Relaxed structures: CoFe

The outermost plane of Fe on both faces of a (110) film of CoFe was replaced by Al, Ti or Ga. The film has 8 atoms in its cell. They relaxed, at the in-plane lattice that an earlier step gave it.

A (110) film of CoFe, about 8 Å thick, with Al for the outermost Fe, spin-polarized, relaxed in PBEsol (VASP):
8
Lattice="2.8027 0 0 0 3.9636 0 0 0 18.9847" pbc="T T F"
Al 0 1.982 6.432
Co 1.401 0 6.64
Fe 0 0 8.488
Co 1.401 1.982 8.544
Co 1.401 0 10.44
Fe 0 1.982 10.497
Co 1.401 1.982 12.345
Al 0 0 12.552

A (110) film of CoFe, about 8 Å thick, with Ti for the outermost Fe, spin-polarized, relaxed in PBEsol (VASP):
8
Lattice="2.8027 0 0 0 3.9636 0 0 0 18.9847" pbc="T T F"
Ti 0 1.982 6.296
Co 1.401 0 6.665
Fe 0 0 8.529
Co 1.401 1.982 8.475
Co 1.401 0 10.509
Fe 0 1.982 10.456
Co 1.401 1.982 12.32
Ti 0 0 12.688

A (110) film of CoFe, about 8 Å thick, with Ga for the outermost Fe, spin-polarized, relaxed in PBEsol (VASP):
8
Lattice="2.8027 0 0 0 3.9636 0 0 0 18.9847" pbc="T T F"
Ga 0 1.982 6.403
Co 1.401 0 6.624
Fe 0 0 8.495
Co 1.401 1.982 8.545
Co 1.401 0 10.439
Fe 0 1.982 10.489
Co 1.401 1.982 12.36
Ga 0 0 12.582
